Monoclinic PbSeO4 from first principles

This crystal was derived from PdSeO4 (C2/c) by replacing Pd by Pb.

How was it computed?
PBEsol: plane-wave DFT (VASP), gave the structure
HSE06@PBE: hybrid DFT (GPAW), at the PBEsol geometry

Computing times, on virtual CPUs of a shared server
Method | k-points | One run
PBEsol (VASP) | 5×5×4 | not given
TPSS (VASP) | 5×5×4 | not given
HSE06@PBE (GPAW) | 3×3×2 | 2.4 min on 4 CPUs
One run is the wall time to compute the 12-atom cell from scratch, at fixed geometry with those k-points, plus any analysis of its bands, orbitals and charges, which differs between methods.

An atom moved by 0.8 Å as the cell relaxed, so its bonds may not be those that it was built with. The cell's proportions changed by 47% as it relaxed. A machine-learned potential finds that this structure, once disturbed, distorts and gains at least 27 meV per atom. The HSE06@PBE k-mesh misses a band edge, which was reached by a step of 0.09 eV along the PBEsol bands. Spin-orbit coupling is left out of the properties listed below, though the crystal holds Pb.

Where are the atoms?
The crystal is monoclinic (C2/c). Its primitive cell in extended XYZ format, in Å:
12
Lattice="4.0765 -2.5906 -0.192 4.0765 2.5906 -0.192 -1.5996 0 8.9226" pbc="T T T"
O 0.95 -0.104 2.078
O 2.805 0.836 5.087
O 3.748 -0.836 3.452
O 0.15 0.104 6.54
O 6.403 -0.104 1.999
O 2.949 0.836 7.913
O 3.605 -0.836 0.625
O 5.604 0.104 6.46
Se 2.877 1.716 6.5
Se 3.677 -1.716 2.039
Pb 1.238 -1.295 4.365
Pb 2.038 1.295 -0.096

What does the calculation predict?
Property | Method and value
Band gap (eV) | PBEsol gives 3.30, HSE06@PBE gives 4.67
Formation energy (eV/atom) | PBEsol gives −0.934
Volume per atom (Å³) | PBEsol gives 15.57

In PBEsol the gap is indirect; the valence edge is mainly O p and Pb s; the conduction edge is mainly Pb p and O p. Local-orbital revPBE in the program SIESTA disagrees on the volume per atom, giving 17.56 Å³.

What is known of its stability?
At 0 K, the machine-learned potential SevenNet-l3i5 finds it unstable, with imaginary vibration at the zone centre (down to 78i cm⁻¹).